Relaxed structures: Cd7HgS6Te2

In Cd7HgS6Te2, one S atom in 18 (site 1 of 6) was replaced by P, Cl or As. All runs used one cell of 48 atoms, in which the atoms and the lattice relaxed.

P substituting for S (site 1 of 6) in Cd7HgS6Te2 (P3m1), 1 in 18, relaxed in r2SCAN:
{"group": "P31m", "cell": {"a": 7.394, "c": 28.068}, "sites": [["Cd", "1a", 0, 0, 0.1274], ["Cd", "1a", 0, 0, 0.3924], ["Cd", "1a", 0, 0, 0.6225], ["Cd", "1a", 0, 0, 0.8607], ["Cd", "2b", "1/3", "2/3", 0.1256], ["Cd", "2b", "1/3", "2/3", 0.3909], ["Cd", "2b", "1/3", "2/3", 0.6246], ["Cd", "2b", "1/3", "2/3", 0.8605], ["Cd", "3c", 0, 0.6638, 0.2721], ["Cd", "3c", 0, 0.6667, 0.978], ["Cd", "3c", 0, 0.6745, 0.5067], ["Hg", "3c", 0, 0.6681, 0.7425], ["P", "1a", 0, 0, 0.4807], ["S", "1a", 0, 0, 0.7156], ["S", "1a", 0, 0, 0.9531], ["S", "2b", "1/3", "2/3", 0.481], ["S", "2b", "1/3", "2/3", 0.717], ["S", "2b", "1/3", "2/3", 0.9531], ["S", "3c", 0, 0.6639, 0.3602], ["S", "3c", 0, 0.6642, 0.5994], ["S", "3c", 0, 0.6669, 0.8362], ["Te", "1a", 0, 0, 0.2265], ["Te", "2b", "1/3", "2/3", 0.2248], ["Te", "3c", 0, 0.6684, 0.0809]]}

P substituting for S (site 1 of 6) in Cd7HgS6Te2 (P3m1), 1 in 18, relaxed in PBEsol:
{"group": "P31m", "cell": {"a": 7.315, "c": 27.84}, "sites": [["Cd", "1a", 0, 0, 0.1277], ["Cd", "1a", 0, 0, 0.3924], ["Cd", "1a", 0, 0, 0.6224], ["Cd", "1a", 0, 0, 0.861], ["Cd", "2b", "1/3", "2/3", 0.1257], ["Cd", "2b", "1/3", "2/3", 0.3909], ["Cd", "2b", "1/3", "2/3", 0.6247], ["Cd", "2b", "1/3", "2/3", 0.8608], ["Cd", "3c", 0, 0.6637, 0.2722], ["Cd", "3c", 0, 0.6667, 0.9784], ["Cd", "3c", 0, 0.6738, 0.5066], ["Hg", "3c", 0, 0.6682, 0.7425], ["P", "1a", 0, 0, 0.4807], ["S", "1a", 0, 0, 0.7153], ["S", "1a", 0, 0, 0.9532], ["S", "2b", "1/3", "2/3", 0.4808], ["S", "2b", "1/3", "2/3", 0.7169], ["S", "2b", "1/3", "2/3", 0.9532], ["S", "3c", 0, 0.6641, 0.599], ["S", "3c", 0, 0.6643, 0.3603], ["S", "3c", 0, 0.6669, 0.836], ["Te", "1a", 0, 0, 0.2265], ["Te", "2b", "1/3", "2/3", 0.2247], ["Te", "3c", 0, 0.6687, 0.0809]]}

Cl substituting for S (site 1 of 6) in Cd7HgS6Te2 (P3m1), 1 in 18, relaxed in r2SCAN:
{"group": "P31m", "cell": {"a": 7.463, "c": 27.986}, "sites": [["Cd", "1a", 0, 0, 0.1248], ["Cd", "1a", 0, 0, 0.3793], ["Cd", "1a", 0, 0, 0.6263], ["Cd", "1a", 0, 0, 0.863], ["Cd", "2b", "1/3", "2/3", 0.1247], ["Cd", "2b", "1/3", "2/3", 0.3843], ["Cd", "2b", "1/3", "2/3", 0.6276], ["Cd", "2b", "1/3", "2/3", 0.8628], ["Cd", "3c", 0, 0.6361, 0.5095], ["Cd", "3c", 0, 0.6662, 0.2684], ["Cd", "3c", 0, 0.6666, 0.98], ["Cl", "1a", 0, 0, 0.4787], ["Hg", "3c", 0, 0.6676, 0.745], ["S", "1a", 0, 0, 0.7168], ["S", "1a", 0, 0, 0.9547], ["S", "2b", "1/3", "2/3", 0.4765], ["S", "2b", "1/3", "2/3", 0.7179], ["S", "2b", "1/3", "2/3", 0.9546], ["S", "3c", 0, 0.6667, 0.5986], ["S", "3c", 0, 0.6667, 0.36], ["S", "3c", 0, 0.6669, 0.8377], ["Te", "1a", 0, 0, 0.2259], ["Te", "2b", "1/3", "2/3", 0.2257], ["Te", "3c", 0, 0.6667, 0.0822]]}

Cl substituting for S (site 1 of 6) in Cd7HgS6Te2 (P3m1), 1 in 18, relaxed in PBEsol:
{"group": "P31m", "cell": {"a": 7.383, "c": 27.763}, "sites": [["Cd", "1a", 0, 0, 0.1249], ["Cd", "1a", 0, 0, 0.3795], ["Cd", "1a", 0, 0, 0.6262], ["Cd", "1a", 0, 0, 0.8632], ["Cd", "2b", "1/3", "2/3", 0.125], ["Cd", "2b", "1/3", "2/3", 0.3842], ["Cd", "2b", "1/3", "2/3", 0.6275], ["Cd", "2b", "1/3", "2/3", 0.863], ["Cd", "3c", 0, 0.6369, 0.5095], ["Cd", "3c", 0, 0.6666, 0.9803], ["Cd", "3c", 0, 0.6666, 0.2685], ["Cl", "1a", 0, 0, 0.4787], ["Hg", "3c", 0, 0.6675, 0.745], ["S", "1a", 0, 0, 0.7168], ["S", "1a", 0, 0, 0.9547], ["S", "2b", "1/3", "2/3", 0.4764], ["S", "2b", "1/3", "2/3", 0.7178], ["S", "2b", "1/3", "2/3", 0.9546], ["S", "3c", 0, 0.6664, 0.3598], ["S", "3c", 0, 0.6667, 0.5987], ["S", "3c", 0, 0.6669, 0.8374], ["Te", "1a", 0, 0, 0.2255], ["Te", "2b", "1/3", "2/3", 0.2256], ["Te", "3c", 0, 0.6666, 0.0821]]}

As substituting for S (site 1 of 6) in Cd7HgS6Te2 (P3m1), 1 in 18, relaxed in r2SCAN:
{"group": "P31m", "cell": {"a": 7.406, "c": 28.09}, "sites": [["As", "1a", 0, 0, 0.4809], ["Cd", "1a", 0, 0, 0.1273], ["Cd", "1a", 0, 0, 0.3899], ["Cd", "1a", 0, 0, 0.6222], ["Cd", "1a", 0, 0, 0.8612], ["Cd", "2b", "1/3", "2/3", 0.1249], ["Cd", "2b", "1/3", "2/3", 0.3899], ["Cd", "2b", "1/3", "2/3", 0.6261], ["Cd", "2b", "1/3", "2/3", 0.8608], ["Cd", "3c", 0, 0.6629, 0.271], ["Cd", "3c", 0, 0.665, 0.5078], ["Cd", "3c", 0, 0.6667, 0.9782], ["Hg", "3c", 0, 0.6693, 0.7431], ["S", "1a", 0, 0, 0.7154], ["S", "1a", 0, 0, 0.9533], ["S", "2b", "1/3", "2/3", 0.4803], ["S", "2b", "1/3", "2/3", 0.7181], ["S", "2b", "1/3", "2/3", 0.9532], ["S", "3c", 0, 0.6626, 0.3593], ["S", "3c", 0, 0.6628, 0.6002], ["S", "3c", 0, 0.6671, 0.8365], ["Te", "1a", 0, 0, 0.2264], ["Te", "2b", "1/3", "2/3", 0.2241], ["Te", "3c", 0, 0.669, 0.0808]]}

As substituting for S (site 1 of 6) in Cd7HgS6Te2 (P3m1), 1 in 18, relaxed in PBEsol:
{"group": "P31m", "cell": {"a": 7.329, "c": 27.866}, "sites": [["As", "1a", 0, 0, 0.481], ["Cd", "1a", 0, 0, 0.1275], ["Cd", "1a", 0, 0, 0.3898], ["Cd", "1a", 0, 0, 0.6221], ["Cd", "1a", 0, 0, 0.8615], ["Cd", "2b", "1/3", "2/3", 0.1251], ["Cd", "2b", "1/3", "2/3", 0.3898], ["Cd", "2b", "1/3", "2/3", 0.6261], ["Cd", "2b", "1/3", "2/3", 0.8611], ["Cd", "3c", 0, 0.6629, 0.2711], ["Cd", "3c", 0, 0.6639, 0.5078], ["Cd", "3c", 0, 0.6667, 0.9785], ["Hg", "3c", 0, 0.6694, 0.7431], ["S", "1a", 0, 0, 0.7152], ["S", "1a", 0, 0, 0.9534], ["S", "2b", "1/3", "2/3", 0.48], ["S", "2b", "1/3", "2/3", 0.7179], ["S", "2b", "1/3", "2/3", 0.9533], ["S", "3c", 0, 0.6627, 0.5999], ["S", "3c", 0, 0.6631, 0.3593], ["S", "3c", 0, 0.6671, 0.8363], ["Te", "1a", 0, 0, 0.2262], ["Te", "2b", "1/3", "2/3", 0.224], ["Te", "3c", 0, 0.6691, 0.0807]]}
